Cd6TeS5 (Cm)

Cd6TeS5 was derived from MgTe (R-3m) by replacing 83.3% of the Te by S in an ordered pattern, then replacing Mg by Cd.

r2SCAN+D3(BJ): meta-GGA DFT (our DFT code), gave the structure
HSE06+D3(BJ): hybrid DFT (our DFT code), relaxed for itself
rVV10: plane-wave DFT (our DFT code), relaxed for itself

Computing times, on virtual CPUs of a shared AMD EPYC server
Method | k-points | One run
r2SCAN+D3(BJ) (our DFT code) | 4×4×4 | 1.9 min on 1 CPU
r2SCAN+D3(BJ) (VASP) | 4×4×4 | not given
rVV10 (our DFT code) | 4×4×4 | 93 s on 1 CPU
GLLB-SC (GPAW) | 4×4×4 | not given
TASK (VASP) | 4×4×4 | not given
B1WC (VASP) | 2×2×2 | not given
HSE06+D3(BJ) (our DFT code) | 3×3×3 | 81 s on 2 CPUs
One run is the wall time to compute the 12-atom cell from scratch, at fixed geometry with those k-points, plus any analysis of its bands, orbitals and charges, which differs between methods. Semilocal runs correct the energies, forces and stresses of HSE06+D3(BJ) (our DFT code) for a coarse k-mesh, and a single run's time leaves them out.

Spin-orbit coupling is left out of the properties listed below, though the crystal holds Te. The formation energy's elemental references include the S8 molecule. HSE06+D3(BJ) (our DFT code): In tests on layered crystals, this functional made a layer's own lattice about 1% too small, and put the layers about 3% too close. The HSE06+D3(BJ) k-mesh is coarse, which can put its gap about 0.05 eV off.

The crystal is monoclinic (Cm). Its primitive cell in extended XYZ format, in Å:
12
Lattice="2.1812 1.2593 -6.4335 -6.5113 3.754 0.0054 6.5159 3.7619 -0.0108" pbc="T T T"
Cd 6.502 3.869 -2.115
Cd 2.259 3.694 -2.109
Cd -2.231 3.721 -2.083
Cd 4.323 5.032 -4.482
Cd 0.039 5.032 -4.398
Cd -4.335 4.979 -4.471
S 6.493 3.769 -4.828
S 2.168 3.736 -4.823
S -2.121 3.784 -4.794
S 4.333 5.02 -1.686
S -4.34 4.995 -1.676
Te 0.023 5.022 -1.168

Property | Method and value
Band gap (eV) | r2SCAN+D3(BJ) gives 1.09, HSE06+D3(BJ) gives 1.52, rVV10 gives 0.32
Formation energy (eV/atom) | r2SCAN+D3(BJ) gives −0.652, HSE06+D3(BJ) gives −0.622, rVV10 gives −0.530
Volume per atom (Å³) | r2SCAN+D3(BJ) gives 26.23, HSE06+D3(BJ) gives 25.13, rVV10 gives 27.16
Bulk modulus (GPa) | HSE06+D3(BJ) gives 33, rVV10 gives 19

In r2SCAN+D3(BJ) the gap is direct; the valence edge is mainly S p and Te p; the conduction edge is mainly Cd s and S s. TASK in the program VASP disagrees on the band gap, giving 2.00 eV.

At 0 K, r2SCAN+D3(BJ) finds no imaginary vibration at the zone centre.